Relaxed structures: Ba2Cu2O3

The outermost plane of Ba on both faces of a (100) film of Ba2Cu2O3 was replaced by Ca, Sr or Pb. The film has 14 atoms in its cell. They relaxed, at the in-plane lattice that an earlier step gave it.

A (100) film of Ba2Cu2O3, about 13 Å thick (on the ordered crystal's own axes), relaxed in PBEsol (our DFT code):
14
Lattice="4.0327 0 0 0 5.5029 0 0 0 23.8871" pbc="T T F"
O 2.016 4.124 6.672
Ba 0 2.762 7
Cu 2.016 0.05 7.685
O 2.016 1.559 8.683
Cu 2.016 2.998 9.771
Ba 0 0.342 10.445
O 2.016 4.323 10.928
O 0 0.291 12.959
Ba 2.016 4.271 13.442
Cu 0 1.616 14.116
O 0 3.054 15.204
Cu 0 4.564 16.202
Ba 2.016 1.851 16.887
O 0 0.49 17.215

A (100) film of Ba2Cu2O3, about 13 Å thick (on the ordered crystal's own axes), relaxed in LDA (VASP):
14
Lattice="4.0327 0 0 0 5.5029 0 0 0 23.8871" pbc="T T F"
O 2.016 4.086 6.83
Ba 0 2.738 7.119
Cu 2.016 0.037 7.789
O 2.016 1.55 8.758
Cu 2.016 2.995 9.815
Ba 0 0.344 10.467
O 2.016 4.341 10.934
O 0 0.273 12.953
Ba 2.016 4.27 13.42
Cu 0 1.618 14.072
O 0 3.064 15.13
Cu 0 4.577 16.098
Ba 2.016 1.875 16.768
O 0 0.528 17.057

A (100) film of Ba2Cu2O3, about 13 Å thick (on the ordered crystal's own axes), relaxed in SG4 (VASP):
14
Lattice="4.0327 0 0 0 5.5029 0 0 0 23.8871" pbc="T T F"
O 2.016 4.094 6.647
Ba 0 2.739 6.982
Cu 2.016 0.017 7.683
O 2.016 1.541 8.676
Cu 2.016 3.003 9.75
Ba 0 0.338 10.444
O 2.016 4.323 10.928
O 0 0.29 12.959
Ba 2.016 4.276 13.443
Cu 0 1.611 14.137
O 0 3.072 15.211
Cu 0 4.597 16.204
Ba 2.016 1.875 16.905
O 0 0.519 17.24

A (100) film of Ba2Cu2O3, about 13 Å thick (on the ordered crystal's own axes), relaxed in r2SCAN (our DFT code):
14
Lattice="4.0327 0 0 0 5.5029 0 0 0 23.8871" pbc="T T F"
O 2.016 4.148 6.57
Ba 0 2.757 6.893
Cu 2.016 0.061 7.605
O 2.016 1.561 8.626
Cu 2.016 2.992 9.735
Ba 0 0.358 10.433
O 2.016 4.306 10.907
O 0 0.307 12.98
Ba 2.016 4.256 13.454
Cu 0 1.622 14.152
O 0 3.052 15.261
Cu 0 4.553 16.283
Ba 2.016 1.857 16.994
O 0 0.466 17.317

A (100) film of Ba2Cu2O3, about 13 Å thick (on the ordered crystal's own axes), with Ca for the outermost Ba, relaxed in PBEsol (our DFT code):
14
Lattice="4.0327 0 0 0 5.5029 0 0 0 23.5421" pbc="T T F"
O 2.016 3.933 6.792
Ca 0 2.985 7.17
Cu 2.016 0.009 7.582
O 2.016 1.596 8.449
Cu 2.016 3.022 9.563
Ba 0 0.365 10.283
O 2.016 4.327 10.751
O 0 0.286 12.791
Ba 2.016 4.249 13.259
Cu 0 1.592 13.979
O 0 3.017 15.093
Cu 0 4.605 15.96
Ca 2.016 1.629 16.372
O 0 0.681 16.751

A (100) film of Ba2Cu2O3, about 13 Å thick (on the ordered crystal's own axes), with Ca for the outermost Ba, relaxed in SG4 (VASP):
14
Lattice="4.0327 0 0 0 5.5029 0 0 0 23.5421" pbc="T T F"
O 2.016 3.906 6.75
Ca 0 2.958 7.148
Cu 2.016 5.48 7.572
O 2.016 1.573 8.445
Cu 2.016 3.026 9.542
Ba 0 0.356 10.279
O 2.016 4.324 10.754
O 0 0.29 12.788
Ba 2.016 4.258 13.263
Cu 0 1.588 14
O 0 3.04 15.097
Cu 0 4.636 15.97
Ca 2.016 1.656 16.394
O 0 0.708 16.792

A (100) film of Ba2Cu2O3, about 13 Å thick (on the ordered crystal's own axes), with Ca for the outermost Ba, relaxed in r2SCAN (our DFT code):
14
Lattice="4.0327 0 0 0 5.5029 0 0 0 23.5421" pbc="T T F"
O 2.016 3.941 6.712
Ca 0 2.966 7.086
Cu 2.016 0.021 7.499
O 2.016 1.6 8.396
Cu 2.016 3.015 9.531
Ba 0 0.377 10.269
O 2.016 4.311 10.732
O 0 0.303 12.81
Ba 2.016 4.237 13.274
Cu 0 1.599 14.011
O 0 3.014 15.146
Cu 0 4.592 16.043
Ca 2.016 1.648 16.456
O 0 0.672 16.83

A (100) film of Ba2Cu2O3, about 13 Å thick (on the ordered crystal's own axes), with Sr for the outermost Ba, relaxed in PBEsol (our DFT code):
14
Lattice="4.0327 0 0 0 5.5029 0 0 0 23.5421" pbc="T T F"
O 2.016 4.034 6.639
Sr 0 2.859 7.027
Cu 2.016 0.041 7.531
O 2.016 1.597 8.46
Cu 2.016 3.006 9.59
Ba 0 0.343 10.271
O 2.016 4.322 10.762
O 0 0.292 12.78
Ba 2.016 4.271 13.271
Cu 0 1.607 13.952
O 0 3.017 15.082
Cu 0 4.573 16.011
Sr 2.016 1.755 16.515
O 0 0.58 16.903

A (100) film of Ba2Cu2O3, about 13 Å thick (on the ordered crystal's own axes), with Sr for the outermost Ba, relaxed in SG4 (VASP):
14
Lattice="4.0327 0 0 0 5.5029 0 0 0 23.5421" pbc="T T F"
O 2.016 4.015 6.593
Sr 0 2.834 7.001
Cu 2.016 0.012 7.518
O 2.016 1.575 8.457
Cu 2.016 3.011 9.569
Ba 0 0.336 10.268
O 2.016 4.32 10.763
O 0 0.293 12.779
Ba 2.016 4.278 13.274
Cu 0 1.602 13.973
O 0 3.039 15.086
Cu 0 4.601 16.024
Sr 2.016 1.78 16.541
O 0 0.599 16.949

A (100) film of Ba2Cu2O3, about 13 Å thick (on the ordered crystal's own axes), with Sr for the outermost Ba, relaxed in r2SCAN (our DFT code):
14
Lattice="4.0327 0 0 0 5.5029 0 0 0 23.5421" pbc="T T F"
O 2.016 4.044 6.554
Sr 0 2.843 6.937
Cu 2.016 0.052 7.448
O 2.016 1.596 8.409
Cu 2.016 3 9.555
Ba 0 0.356 10.257
O 2.016 4.304 10.742
O 0 0.309 12.8
Ba 2.016 4.258 13.285
Cu 0 1.614 13.987
O 0 3.018 15.133
Cu 0 4.562 16.094
Sr 2.016 1.77 16.605
O 0 0.569 16.988

A (100) film of Ba2Cu2O3, about 13 Å thick (on the ordered crystal's own axes), with Pb for the outermost Ba, relaxed in PBEsol (our DFT code):
14
Lattice="4.0327 0 0 0 5.5029 0 0 0 23.5421" pbc="T T F"
O 2.016 3.981 6.728
Pb 0 2.786 6.993
Cu 2.016 0.042 7.552
O 2.016 1.478 8.632
Cu 2.016 3.06 9.505
Ba 0 0.392 10.307
O 2.016 4.347 10.714
O 0 0.267 12.828
Ba 2.016 4.222 13.235
Cu 0 1.554 14.037
O 0 3.135 14.91
Cu 0 4.572 15.99
Pb 2.016 1.828 16.549
O 0 0.633 16.815

A (100) film of Ba2Cu2O3, about 13 Å thick (on the ordered crystal's own axes), with Pb for the outermost Ba, relaxed in LDA (VASP):
14
Lattice="4.0327 0 0 0 5.5029 0 0 0 23.5421" pbc="T T F"
O 2.016 3.925 6.944
Pb 0 2.721 7.122
Cu 2.016 0.021 7.669
O 2.016 1.498 8.671
Cu 2.016 3.074 9.539
Ba 0 0.403 10.335
O 2.016 4.379 10.721
O 0 0.235 12.821
Ba 2.016 4.21 13.208
Cu 0 1.54 14.003
O 0 3.116 14.871
Cu 0 4.592 15.873
Pb 2.016 1.893 16.42
O 0 0.689 16.598

A (100) film of Ba2Cu2O3, about 13 Å thick (on the ordered crystal's own axes), with Pb for the outermost Ba, relaxed in SG4 (VASP):
14
Lattice="4.0327 0 0 0 5.5029 0 0 0 23.5421" pbc="T T F"
O 2.016 3.947 6.703
Pb 0 2.749 6.984
Cu 2.016 0.006 7.554
O 2.016 1.462 8.626
Cu 2.016 3.069 9.478
Ba 0 0.388 10.306
O 2.016 4.346 10.714
O 0 0.267 12.828
Ba 2.016 4.225 13.236
Cu 0 1.545 14.064
O 0 3.152 14.916
Cu 0 4.608 15.988
Pb 2.016 1.864 16.558
O 0 0.667 16.839

A (100) film of Ba2Cu2O3, about 13 Å thick (on the ordered crystal's own axes), with Pb for the outermost Ba, relaxed in r2SCAN (our DFT code):
14
Lattice="4.0327 0 0 0 5.5029 0 0 0 23.5421" pbc="T T F"
O 2.016 3.961 6.668
Pb 0 2.758 6.86
Cu 2.016 0.024 7.501
O 2.016 1.504 8.529
Cu 2.016 3.038 9.492
Ba 0 0.398 10.29
O 2.016 4.33 10.7
O 0 0.284 12.842
Ba 2.016 4.215 13.252
Cu 0 1.576 14.05
O 0 3.109 15.013
Cu 0 4.59 16.041
Pb 2.016 1.855 16.682
O 0 0.652 16.874
